Relaxed structures: NaP2SbS6

In NaP2SbS6, one P atom in 8 (site 1 of 2) was replaced by Ge or As. All runs used one cell of 40 atoms, in which the atoms and the lattice relaxed.

NaP2SbS6 (P21), relaxed in HSE06:
{"group": "P2_1", "cell": {"a": 6.576, "b": 7.814, "c": 9.482, "beta": 92.83}, "sites": [["Na", "2a", 0.1826, 0.5058, 0.0104], ["P", "2a", 0.1964, 0.8052, 0.3166], ["P", "2a", 0.3165, 0.0118, 0.1814], ["S", "2a", 0.0628, 0.2164, 0.7704], ["S", "2a", 0.1037, 0.1952, 0.1956], ["S", "2a", 0.1672, 0.9191, 0.5126], ["S", "2a", 0.3788, 0.9121, 0.9993], ["S", "2a", 0.411, 0.6142, 0.3269], ["S", "2a", 0.4354, 0.5884, 0.6921], ["Sb", "2a", 0.3225, 0.2105, 0.4779]]}

NaP2SbS6 (P21), relaxed in PBEsol:
{"group": "P2_1", "cell": {"a": 6.456, "b": 7.385, "c": 9.263, "beta": 92.11}, "sites": [["Na", "2a", 0.1947, 0.5141, 0.0019], ["P", "2a", 0.1861, 0.7938, 0.3192], ["P", "2a", 0.3131, 0.0125, 0.1826], ["S", "2a", 0.0805, 0.2041, 0.7728], ["S", "2a", 0.0988, 0.2112, 0.2025], ["S", "2a", 0.1483, 0.9133, 0.5194], ["S", "2a", 0.3683, 0.9081, 0.9921], ["S", "2a", 0.4126, 0.5977, 0.3235], ["S", "2a", 0.4333, 0.5908, 0.6894], ["Sb", "2a", 0.3058, 0.2331, 0.4845]]}

Ge substituting for P (site 1 of 2) in NaP2SbS6 (P21), 1 in 8, spin-polarized, relaxed in HSE06:
40
Lattice="-6.6146 7.9376 -0.0915 -6.5516 -7.8795 -0.1164 6.169 -0.0094 9.5768" pbc="T T T"
Na -12.133 -0.107 -0.152
Na -5.445 0.093 -0.083
S -2.576 -0.695 -0.035
P -4.515 -3.613 1.576
S -6.057 -2.367 1.684
P -4.592 4.093 1.679
S -6.018 5.5 1.826
S -0.661 1.662 2.147
S -7.088 1.771 2.124
S -3.02 -3.101 2.868
S -10.48 0.858 2.896
S -3.006 4.679 2.86
Ge -5.423 -5.527 2.958
S -4.048 0.938 3.01
P -5.421 2.466 2.958
S -7.819 -0.608 4.508
Sb -4.658 5.632 4.519
S -1.254 -0.614 4.556
Sb -4.682 -2.284 4.664
Sb -2.301 1.671 4.734
Sb -2.335 -6.298 4.802
S -5.697 3.343 4.817
S -5.659 -4.536 4.932
S -2.939 -2.994 6.34
S -2.982 4.88 6.339
P -1.563 -1.454 6.434
S -3.976 0.745 6.438
P -1.609 6.403 6.475
S 2.591 0.651 6.607
S -6.495 -2.17 7.215
S 0.091 -2.177 7.26
S -0.991 1.564 7.582
S -0.974 -6.393 7.652
P -2.441 0.181 7.682
P 4.146 0.088 7.839
Na -1.595 -4.108 9.446
S -2.998 -0.57 9.4
Na -1.395 3.842 9.402
S 2.212 -4.472 9.483
S 2.032 3.314 9.512

Ge substituting for P (site 1 of 2) in NaP2SbS6 (P21), 1 in 8, spin-polarized, relaxed in PBEsol:
40
Lattice="-6.505 7.4478 -0.0663 -6.4284 -7.3813 -0.1172 6.0457 0.0013 9.3538" pbc="T T T"
Na -7.722 -3.564 -0.1
S -8.868 -0.631 -0.087
Na -7.657 3.798 -0.082
S -2.44 -0.717 0.03
P -4.473 -3.437 1.59
S -5.924 -2.056 1.747
P -4.542 3.852 1.652
S -5.915 5.331 1.823
S -7.12 1.59 2.036
S -0.828 1.495 2.071
S -10.334 0.651 2.828
Ge -5.406 -5.233 2.895
S -2.927 -2.957 2.861
S -4.033 0.729 2.902
P -5.432 2.242 2.917
S -2.947 4.382 2.861
S -7.55 -0.585 4.372
S -1.117 -0.63 4.408
Sb -2.197 1.722 4.467
Sb -4.688 5.471 4.495
Sb -2.216 -5.741 4.585
Sb -4.679 -2.011 4.657
S -5.737 3.091 4.773
S -5.74 -4.305 4.882
S -2.878 -2.966 6.25
S -2.928 4.452 6.229
P -1.46 -1.457 6.286
S -3.944 0.655 6.29
P -1.519 5.94 6.335
S 2.52 0.63 6.423
S -6.26 -2.09 7.122
S 0.224 -2.14 7.143
S -0.947 -5.816 7.441
S -0.97 1.612 7.402
P -2.365 0.167 7.511
P 4.096 0.107 7.653
Na -5.599 0.134 9.075
S 2.053 -4.228 9.192
Na 0.796 0.16 9.225
S 1.92 3.075 9.244

Ge substituting for P (site 1 of 2) in NaP2SbS6 (P21), 1 in 8, spin-polarized, relaxed in r2SCAN:
40
Lattice="-6.5931 7.7819 -0.0747 -6.5316 -7.7262 -0.1119 6.1354 -0.0011 9.4882" pbc="T T T"
S -9.077 -0.641 -0.131
Na -5.341 0.166 -0.071
S -2.52 -0.739 -0.001
P -4.549 -3.553 1.557
S -6.057 -2.258 1.645
P -4.597 4.01 1.644
S -5.996 5.451 1.783
S -0.747 1.62 2.12
S -7.135 1.716 2.07
S -3.028 -3.055 2.837
S -2.999 4.571 2.837
Ge -5.472 -5.417 2.934
S -10.512 0.794 2.87
P -5.467 2.391 2.926
S -4.098 0.848 2.962
S -7.745 -0.597 4.469
S -1.192 -0.631 4.509
Sb -4.656 5.544 4.522
Sb -2.291 1.655 4.601
Sb -2.343 -6.142 4.706
Sb -4.682 -2.219 4.71
S -5.747 3.257 4.792
S -5.733 -4.46 4.921
S -2.89 -3.002 6.323
S -2.936 4.738 6.317
P -1.509 -1.455 6.397
S -3.965 0.712 6.416
P -1.564 6.267 6.438
S 2.581 0.656 6.573
S 0.149 -2.169 7.238
S -6.422 -2.134 7.203
S -0.965 -6.199 7.632
P -2.408 0.175 7.648
S -0.983 1.582 7.584
P 4.157 0.105 7.797
Na -1.673 -3.823 9.307
Na -5.806 0.004 9.311
S 2.123 -4.44 9.373
S 1.996 3.211 9.399
Na -1.548 3.888 9.35

As substituting for P (site 1 of 2) in NaP2SbS6 (P21), 1 in 8, relaxed in PBEsol:
40
Lattice="-6.4664 7.452 -0.0805 -6.4786 -7.4624 -0.0736 6.0301 0.0004 9.325" pbc="T T T"
S -8.872 -0.684 -0.042
S -2.397 -0.695 0.04
P -4.498 -3.531 1.575
P -4.533 3.822 1.641
S -5.938 -2.138 1.747
S -5.913 5.298 1.805
S -7.104 1.547 2.041
S -0.769 1.466 2.089
S -2.943 4.372 2.845
As -5.434 -5.244 2.882
S -2.959 -3.049 2.853
S -10.363 0.621 2.872
S -3.991 0.726 2.932
P -5.416 2.214 2.904
S -7.615 -0.665 4.356
S -1.173 -0.656 4.42
Sb -4.684 5.447 4.454
Sb -4.686 -2.033 4.554
Sb -2.234 1.689 4.64
Sb -2.218 -5.792 4.686
S -5.729 3.084 4.757
S -5.793 -4.323 4.868
S -2.931 -2.999 6.237
S -2.927 4.465 6.22
P -1.495 -1.512 6.285
S -3.968 0.644 6.323
P -1.498 5.936 6.285
S 2.517 0.654 6.407
S -6.285 -2.184 7.091
S 0.184 -2.189 7.148
S -0.991 -5.899 7.404
S -0.99 1.558 7.379
P -2.385 0.104 7.533
P 4.095 0.105 7.623
Na -5.663 0.039 9.146
S 2 -4.359 9.178
Na -1.728 -3.633 9.225
Na 0.806 0.113 9.246
S 1.926 3.045 9.206
Na -1.64 3.798 9.216

As substituting for P (site 1 of 2) in NaP2SbS6 (P21), 1 in 8, relaxed in r2SCAN:
40
Lattice="-6.5601 7.7814 -0.0733 -6.5594 -7.7809 -0.0588 6.094 -0.0095 9.4626" pbc="T T T"
S -9.056 -0.692 -0.069
Na -11.933 -0.026 -0.103
S -2.482 -0.71 0.013
Na -5.338 0.097 -0.008
P -4.56 -3.669 1.58
P -4.588 3.985 1.645
S -6.02 -2.311 1.698
S -5.986 5.43 1.774
S -0.707 1.601 2.123
S -7.127 1.69 2.078
S -2.998 4.561 2.843
As -5.478 -5.402 2.908
S -3.026 -3.16 2.861
P -5.461 2.368 2.929
S -3.989 -7.025 3.021
S -4.074 0.844 2.999
S -7.791 -0.655 4.495
S -1.245 -0.656 4.542
Sb -4.663 5.533 4.501
Sb -4.675 -2.245 4.607
Sb -2.355 -6.179 4.806
Sb -2.341 1.621 4.752
S -5.743 3.248 4.793
S -5.787 -4.485 4.911
S -2.951 -3.035 6.33
S -2.952 4.742 6.313
P -1.554 -1.51 6.417
P -1.566 6.256 6.417
S -4.014 0.68 6.463
S 2.546 0.667 6.555
S -6.46 -2.205 7.223
S 0.1 -2.215 7.263
S -1.029 -6.248 7.61
S -1.03 1.535 7.583
P -2.445 0.111 7.683
P 4.124 0.1 7.769
Na -1.72 -3.837 9.309
Na -1.626 3.916 9.308
S 2.067 -4.522 9.36
S 1.984 3.175 9.382
